Relaxed structures: Pb2Sn2S3Se

Films of Pb2Sn2S3Se with (110) faces were cut to different thicknesses. Each has the bulk's composition, and bare surfaces. The in-plane lattice was held at the bulk's, and all atoms relaxed.

Pb2Sn2S3Se (P4mm), relaxed in PBEsol:
{"group": "P4mm", "cell": {"a": 4.149, "c": 11.806}, "sites": [["Pb", "1a", 0, 0, 0.9976], ["Pb", "1b", 0.5, 0.5, 0.7512], ["S", "1a", 0, 0, 0.2552], ["S", "1a", 0, 0, 0.7525], ["S", "1b", 0.5, 0.5, 0.008], ["Se", "1b", 0.5, 0.5, 0.4986], ["Sn", "1a", 0, 0, 0.4927], ["Sn", "1b", 0.5, 0.5, 0.2442]]}

Pb2Sn2S3Se (P4mm), relaxed in r2SCAN:
{"group": "P4mm", "cell": {"a": 4.205, "c": 12.089}, "sites": [["Pb", "1a", 0, 0, 0.9939], ["Pb", "1b", 0.5, 0.5, 0.7447], ["S", "1a", 0, 0, 0.2589], ["S", "1a", 0, 0, 0.7625], ["S", "1b", 0.5, 0.5, 0.0157], ["Se", "1b", 0.5, 0.5, 0.502], ["Sn", "1a", 0, 0, 0.4827], ["Sn", "1b", 0.5, 0.5, 0.2396]]}

The (110) surface of Pb2Sn2S3Se (P4mm), 5.9 Å film, relaxed in HSE06:
16
Lattice="12.0764 0 0 0 5.9433 0 0 0 15.9312" pbc="T T F"
Pb 0.093 2.972 6.493
Sn 6.259 2.972 6.519
Pb 3.06 0 6.555
Sn 9.214 0 6.562
S 2.861 2.972 6.742
Se 5.977 0 6.761
S 11.894 0 6.793
S 8.947 2.972 6.837
S 8.947 0 9.095
S 11.894 2.972 9.138
S 2.861 0 9.189
Se 5.977 2.972 9.17
Pb 0.093 0 9.438
Sn 6.259 0 9.412
Pb 3.06 2.972 9.376
Sn 9.214 2.972 9.369

The (110) surface of Pb2Sn2S3Se (P4mm), 5.9 Å film, relaxed in PBEsol:
16
Lattice="11.809 0 0 0 5.868 0 0 0 15.9312" pbc="T T F"
Pb 0.045 2.934 6.507
Pb 2.927 0 6.557
Sn 8.945 0 6.599
Sn 5.979 2.934 6.551
Se 5.901 0 6.711
S 2.919 2.934 6.724
S 11.722 0 6.775
S 8.797 2.934 6.789
S 8.797 0 9.142
S 2.919 0 9.207
Se 5.901 2.934 9.221
S 11.722 2.934 9.156
Sn 8.945 2.934 9.332
Pb 0.045 0 9.424
Sn 5.979 0 9.38
Pb 2.927 2.934 9.375

The (110) surface of Pb2Sn2S3Se (P4mm), 5.9 Å film, relaxed in r2SCAN:
16
Lattice="12.0928 0 0 0 5.945 0 0 0 15.9312" pbc="T T F"
Pb 3.066 0 6.537
Sn 9.233 0 6.542
Pb 0.094 2.973 6.475
Sn 6.276 2.973 6.496
Se 5.98 0 6.782
S 11.905 0 6.803
S 2.858 2.973 6.753
S 8.958 2.973 6.851
S 8.958 0 9.08
Se 5.98 2.973 9.149
S 11.905 2.973 9.128
S 2.858 0 9.178
Sn 6.276 0 9.435
Pb 3.066 2.973 9.394
Sn 9.233 2.973 9.389
Pb 0.094 0 9.456

The (110) surface of Pb2Sn2S3Se (P4mm), 8.8 Å film, relaxed in HSE06:
24
Lattice="12.0764 0 0 0 5.9433 0 0 0 18.8624" pbc="T T F"
Se 5.944 0 6.534
Sn 6.336 2.972 6.539
Pb 3.149 0 6.576
S 11.804 0 6.578
Pb 0.128 2.972 6.559
S 2.783 2.972 6.567
S 8.889 2.972 6.649
Sn 9.244 0 6.66
Pb 0.056 0 9.431
S 3.02 0 9.431
Sn 6.089 0 9.431
S 9.031 0 9.431
Pb 3.025 2.972 9.431
Se 6.047 2.972 9.431
Sn 9.114 2.972 9.431
S 11.982 2.972 9.431
Sn 9.244 0 12.203
S 8.889 2.972 12.213
Pb 3.149 0 12.287
Se 5.944 0 12.328
S 11.804 0 12.284
Pb 0.128 2.972 12.303
S 2.783 2.972 12.295
Sn 6.336 2.972 12.323

The (110) surface of Pb2Sn2S3Se (P4mm), 8.8 Å film, relaxed in PBEsol:
24
Lattice="11.809 0 0 0 5.868 0 0 0 18.8624" pbc="T T F"
Pb 3.024 0 6.597
Se 5.855 0 6.558
S 11.61 0 6.59
Pb 0.104 2.934 6.581
S 2.798 2.934 6.581
Sn 6.13 2.934 6.562
Sn 9.001 0 6.68
S 8.724 2.934 6.67
Pb 0.04 0 9.431
S 2.966 0 9.431
Sn 5.928 0 9.431
S 8.825 0 9.431
Pb 2.934 2.934 9.431
Se 5.905 2.934 9.431
Sn 8.9 2.934 9.431
S 11.718 2.934 9.431
Sn 9.001 0 12.183
S 8.724 2.934 12.192
Pb 3.024 0 12.266
Se 5.855 0 12.305
S 11.61 0 12.273
Pb 0.104 2.934 12.282
S 2.798 2.934 12.282
Sn 6.13 2.934 12.301

The (110) surface of Pb2Sn2S3Se (P4mm), 8.8 Å film, relaxed in r2SCAN:
24
Lattice="12.0928 0 0 0 5.945 0 0 0 18.8624" pbc="T T F"
Se 5.948 0 6.541
Sn 6.343 2.973 6.533
Pb 3.148 0 6.569
S 11.821 0 6.578
Pb 0.122 2.973 6.552
S 2.786 2.973 6.566
Sn 9.259 0 6.656
S 8.902 2.973 6.655
Pb 0.071 0 9.431
S 3.026 0 9.431
Sn 6.103 0 9.431
S 9.043 0 9.431
Pb 3.037 2.973 9.431
Se 6.054 2.973 9.431
Sn 9.133 2.973 9.431
S 11.99 2.973 9.431
Sn 9.259 0 12.206
S 8.902 2.973 12.207
Pb 3.148 0 12.294
Se 5.948 0 12.321
S 11.821 0 12.285
Pb 0.122 2.973 12.31
S 2.786 2.973 12.297
Sn 6.343 2.973 12.33

The (110) surface of Pb2Sn2S3Se (P4mm), 11.7 Å film, relaxed in HSE06:
32
Lattice="12.0764 0 0 0 5.9433 0 0 0 21.7936" pbc="T T F"
Sn 9.234 0 6.298
Pb 0.112 2.972 6.285
Sn 6.262 2.972 6.255
Pb 3.059 0 6.367
Se 5.974 0 6.479
S 11.9 0 6.532
S 2.862 2.972 6.505
S 8.953 2.972 6.569
S 8.951 0 8.837
Se 5.985 2.972 8.916
S 2.856 0 9.027
S 11.893 2.972 8.953
Sn 6.261 0 9.142
Sn 9.185 2.972 9.112
Pb 0.059 0 9.212
Pb 3.067 2.972 9.174
Pb 3.067 0 12.62
Pb 0.059 2.972 12.582
Sn 9.185 0 12.682
Sn 6.261 2.972 12.651
S 11.893 0 12.841
S 2.856 2.972 12.767
Se 5.985 0 12.878
S 8.951 2.972 12.956
S 8.953 0 15.225
S 2.862 0 15.289
Se 5.974 2.972 15.315
S 11.9 2.972 15.262
Pb 3.059 2.972 15.427
Pb 0.112 0 15.509
Sn 6.262 0 15.539
Sn 9.234 2.972 15.496

The (110) surface of Pb2Sn2S3Se (P4mm), 11.7 Å film, relaxed in PBEsol:
32
Lattice="11.809 0 0 0 5.868 0 0 0 21.7936" pbc="T T F"
Pb 2.939 0 6.515
Se 5.898 0 6.539
Sn 8.968 0 6.527
Pb 0.082 2.934 6.464
Sn 6.001 2.934 6.487
S 11.723 0 6.641
S 2.912 2.934 6.606
S 8.789 2.934 6.69
S 8.794 0 9.098
S 2.923 0 9.215
Se 5.896 2.934 9.196
S 11.718 2.934 9.159
Sn 5.97 0 9.256
Pb 2.928 2.934 9.329
Sn 8.919 2.934 9.264
Pb 0.011 0 9.353
Pb 0.011 2.934 12.44
Pb 2.928 0 12.465
Sn 8.919 0 12.529
Sn 5.97 2.934 12.538
Se 5.896 0 12.598
S 11.718 0 12.635
S 2.923 2.934 12.578
S 8.794 2.934 12.696
S 8.789 0 15.104
S 2.912 0 15.187
S 11.723 2.934 15.152
Pb 0.082 0 15.33
Sn 6.001 0 15.307
Pb 2.939 2.934 15.278
Se 5.898 2.934 15.254
Sn 8.968 2.934 15.266

The (110) surface of Pb2Sn2S3Se (P4mm), 11.7 Å film, relaxed in r2SCAN:
32
Lattice="12.0928 0 0 0 5.945 0 0 0 21.7936" pbc="T T F"
Sn 6.284 2.973 6.242
Sn 9.258 0 6.296
Pb 0.115 2.973 6.29
Pb 3.061 0 6.378
Se 5.975 0 6.507
S 2.86 2.973 6.533
S 11.914 0 6.565
S 8.963 2.973 6.604
S 8.961 0 8.843
Se 5.987 2.973 8.907
S 11.902 2.973 8.972
S 2.854 0 9.052
Sn 6.275 0 9.173
Pb 3.077 2.973 9.217
Sn 9.198 2.973 9.157
Pb 0.055 0 9.262
Pb 0.055 2.973 12.531
Pb 3.077 0 12.576
Sn 9.198 0 12.637
Sn 6.275 2.973 12.621
S 2.854 2.973 12.741
S 11.902 0 12.822
Se 5.987 0 12.887
S 8.961 2.973 12.951
S 8.963 0 15.189
S 11.914 2.973 15.229
S 2.86 0 15.26
Se 5.975 2.973 15.286
Pb 3.061 2.973 15.416
Pb 0.115 0 15.504
Sn 9.258 2.973 15.498
Sn 6.284 0 15.552

The (110) surface of Pb2Sn2S3Se (P4mm), 14.7 Å film, relaxed in HSE06:
40
Lattice="12.0764 0 0 0 5.9433 0 0 0 24.7248" pbc="T T F"
Pb 3.136 0 6.505
Se 6.002 0 6.477
Pb 0.16 2.972 6.472
S 2.865 2.972 6.544
Sn 6.336 2.972 6.45
Sn 9.27 0 6.57
S 11.897 0 6.568
S 8.964 2.972 6.641
Sn 6.146 0 9.248
S 9.004 0 9.211
Se 6.046 2.972 9.214
S 11.976 2.972 9.243
Pb 0.064 0 9.325
S 2.981 0 9.26
Pb 3.035 2.972 9.312
Sn 9.141 2.972 9.275
Pb 3.079 0 12.362
Se 5.877 0 12.362
Sn 9.125 0 12.362
S 11.694 0 12.362
Pb 0.009 2.972 12.362
S 2.683 2.972 12.362
Sn 6.234 2.972 12.362
S 8.778 2.972 12.362
Pb 0.064 0 15.4
Pb 3.035 2.972 15.413
Sn 9.141 2.972 15.449
S 2.981 0 15.465
Sn 6.146 0 15.476
S 9.004 0 15.513
Se 6.046 2.972 15.511
S 11.976 2.972 15.482
S 8.964 2.972 18.084
Pb 3.136 0 18.219
Se 6.002 0 18.248
Sn 9.27 0 18.155
S 11.897 0 18.157
S 2.865 2.972 18.181
Pb 0.16 2.972 18.253
Sn 6.336 2.972 18.275

The (110) surface of Pb2Sn2S3Se (P4mm), 14.7 Å film, relaxed in PBEsol:
40
Lattice="11.809 0 0 0 5.868 0 0 0 24.7248" pbc="T T F"
Se 5.906 0 6.545
Pb 0.12 2.934 6.546
Sn 6.113 2.934 6.534
Pb 3.006 0 6.57
S 11.691 0 6.619
S 2.869 2.934 6.59
Sn 9.008 0 6.676
S 8.779 2.934 6.711
S 2.97 0 9.335
Sn 5.939 0 9.334
S 8.823 0 9.337
Se 5.91 2.934 9.314
S 11.726 2.934 9.323
Pb 0.037 0 9.389
Pb 2.934 2.934 9.373
Sn 8.914 2.934 9.371
Pb 2.961 0 12.362
Se 5.81 0 12.362
Sn 8.909 0 12.362
S 11.551 0 12.362
Pb 0.012 2.934 12.362
S 2.745 2.934 12.362
Sn 6.044 2.934 12.362
S 8.655 2.934 12.362
Pb 0.037 0 15.336
S 2.97 0 15.39
Sn 5.939 0 15.391
S 8.823 0 15.388
Pb 2.934 2.934 15.352
Se 5.91 2.934 15.411
Sn 8.914 2.934 15.354
S 11.726 2.934 15.402
Sn 9.008 0 18.048
S 8.779 2.934 18.013
S 11.691 0 18.106
S 2.869 2.934 18.135
Pb 3.006 0 18.155
Se 5.906 0 18.18
Pb 0.12 2.934 18.179
Sn 6.113 2.934 18.191

The (110) surface of Pb2Sn2S3Se (P4mm), 14.7 Å film, relaxed in r2SCAN:
40
Lattice="12.0928 0 0 0 5.945 0 0 0 24.7248" pbc="T T F"
Sn 6.351 2.973 6.442
Pb 3.141 0 6.497
Se 6.008 0 6.487
Pb 0.161 2.973 6.464
S 2.869 2.973 6.546
Sn 9.289 0 6.563
S 11.915 0 6.572
S 8.979 2.973 6.649
S 9.016 0 9.214
Se 6.055 2.973 9.214
S 11.988 2.973 9.246
Pb 0.077 0 9.338
S 2.985 0 9.262
Sn 6.165 0 9.259
Pb 3.049 2.973 9.323
Sn 9.162 2.973 9.287
Pb 3.068 0 12.362
Se 5.871 0 12.362
Sn 9.125 0 12.362
S 11.699 0 12.362
S 2.676 2.973 12.362
Sn 6.228 2.973 12.362
S 8.781 2.973 12.362
Pb 12.084 2.973 12.362
Pb 0.077 0 15.387
Pb 3.049 2.973 15.402
Sn 9.162 2.973 15.437
S 2.985 0 15.463
Sn 6.165 0 15.466
S 9.016 0 15.511
Se 6.055 2.973 15.511
S 11.988 2.973 15.479
S 8.979 2.973 18.076
Pb 3.141 0 18.228
Se 6.008 0 18.238
Sn 9.289 0 18.161
S 11.915 0 18.152
S 2.869 2.973 18.179
Pb 0.161 2.973 18.261
Sn 6.351 2.973 18.283
